Sc6Co2NiPt3 (I4mm)

This crystal was modelled from Sc3CoPd2 (P4/mmm) by replacing Pd by Ni, then replacing 75% of the Ni by Pt in an ordered pattern.

The geometry is from PBEsol (420 eV cutoff) under symmetry constraints. Values from the hybrid HISS and the machine-learned potential PET-OMat-S follow a separate relaxation.

Computing times, on virtual CPUs of a shared AMD EPYC server
Method | k-points | One run
PBEsol | 7×7×7 | 3 min on 1 CPU
r2SCAN | 7×7×7 | 93 s on 2 CPUs
HISS | 7×7×7 | 6.3 min on 16 CPUs
PET-OMat-S | n/a | under 1 s on 1 CPU
PBEsol+DMFT (w2dynamics) | 8×8×8 | not given
One run is the wall time to compute the 12-atom cell from scratch, at fixed geometry with those k-points, plus any analysis of its bands, orbitals and charges, which differs between methods. DMFT's k-points and times are for primitive cells, which can have fewer atoms, and one run covers its bands and all the iterations of its loop.

HISS tends to make a metal's bands too wide and its moments too large, so a GGA is often nearer to measurement. HISS is a doubly range-separated hybrid on PBE, with exact exchange only at middle range. The density of states is a broadened average over interpolated bands, and can be 20% or more from the value at the Fermi level itself. Bulk Sc6Co2NiPt3 was computed with parallel spins. At its relaxed geometry under PBEsol, one antiparallel start ends within 15 meV per magnetic atom, so the true order is left open.

data_Sc6Co2NiPt3
_symmetry_space_group_name_H-M 'I4mm'
_symmetry_Int_Tables_number 107
_cell_length_a 4.496
_cell_length_b 4.496
_cell_length_c 19.156
_cell_angle_alpha 90
_cell_angle_beta 90
_cell_angle_gamma 90
loop_
_atom_site_label
_atom_site_fract_x
_atom_site_fract_y
_atom_site_fract_z
Sc1 0 0.5 0.4977
Sc2 0 0.5 0.1726
Sc3 0 0.5 0.3297
Co1 0 0 0.2508
Co2 0 0 0.7502
Pt1 0 0 0.0865
Pt2 0 0 0.5825
Ni1 0 0 0.4153
Pt3 0 0 0.9147

At 0 K, PBEsol finds no imaginary vibration at the zone centre. Its PBEsol energy of mixing from Sc3CoNi2 and Sc3CoPt2 in the P4/mmm structure is −6 meV/atom.

Property | PBEsol | HISS | PET-OMat-S
Formation energy (eV/atom) | −0.811 | n/a | −0.813
Spin moment per atom (μB) | 0.08 | 0.15 | n/a
Volume per atom (Å³) | 16.13 | n/a | 16.82
Bulk modulus (GPa) | 137 | n/a | 120
Density of states within 0.4 eV of E_F (states/eV per atom) | 0.61 | 0.36 | n/a

It has no band gap in PBEsol. It has none in HISS either. Dynamical mean-field theory (PBEsol+DMFT in w2dynamics; U = 7.3 eV and J = 0.88 eV on Co d; U = 8.5 eV and J = 0.93 eV on Ni d) describes the paramagnet at 600 K. Such results depend on U and J. The paramagnet is a Fermi liquid. It has a mass enhancement of 1.3 and no large unscreened d moment.